Trigonal ReWTe4 from first principles

ReWTe4 was modelled from WTe2 (P63/mmc) by making a 2 + 2 superlattice of W and Re (0001) planes.

Structure relaxed by r2SCAN+rVV10 in the program VASP. Also run on that structure: the hybrid HSE06 (VASP) and TASK (VASP). Relaxed separately: rev-vdW-DF2 (VASP).

Computing times, on virtual CPUs of a shared Intel Xeon server
Method | k-points | One run
r2SCAN+rVV10 (VASP) | 10×10×1 | 6.4 min on 16 CPUs
rev-vdW-DF2 (VASP) | 10×10×1 | 3.3 min on 12 CPUs
TASK (VASP) | 10×10×1 | 17 min on 2 CPUs
HSE06 (VASP) | 10×10×1 | 2.9 h on 16 CPUs
One run is the wall time to compute the 12-atom cell from scratch, at fixed geometry with those k-points, plus any analysis of its bands, orbitals and charges, which differs between methods. HSE06 (VASP) takes its exact exchange from every second k-point along each axis.

A machine-learned potential finds that this structure, once disturbed, distorts and gains at least 59 meV per atom. r2SCAN+rVV10 tends to overstate a metal's moments. HSE06 tends to make a metal's bands too wide and its moments too large, so a GGA is often nearer to measurement. TASK is a meta-GGA for band gaps, whose exchange depends strongly on the kinetic energy density, with LDA correlation. The density of states is a broadened average over interpolated bands, and can be 20% or more from the value at the Fermi level itself. The spins were started parallel, and another order may lie lower.

The crystal is trigonal, P-3m1 (No. 164), with a = 3.594 Å, c = 27.873 Å. Its sites are Te 2d (2/3, 1/3, 0.0610), 2d (1/3, 2/3, 0.4372), 2d (2/3, 1/3, 0.1840), 2d (1/3, 2/3, 0.3093); Re 2d (1/3, 2/3, 0.1227); W 2d (2/3, 1/3, 0.3732).

In r2SCAN+rVV10 it is unstable against its elements.

Formation energy (eV/atom): r2SCAN+rVV10 gives 0.042, rev-vdW-DF2 gives 0.089
Spin moment per atom (μB): r2SCAN+rVV10 gives 0.16, HSE06 gives 0.17, rev-vdW-DF2 gives 0.11, TASK gives 0.16
Volume per atom (Å³): r2SCAN+rVV10 gives 25.98, rev-vdW-DF2 gives 25.57
Density of states within 0.4 eV of E_F (states/eV per atom): r2SCAN+rVV10 gives 0.28, HSE06 gives 0.17, rev-vdW-DF2 gives 0.50, TASK gives 0.23

It has no band gap in r2SCAN+rVV10, and the states at the Fermi level are mainly Re d. It has none in HSE06 either.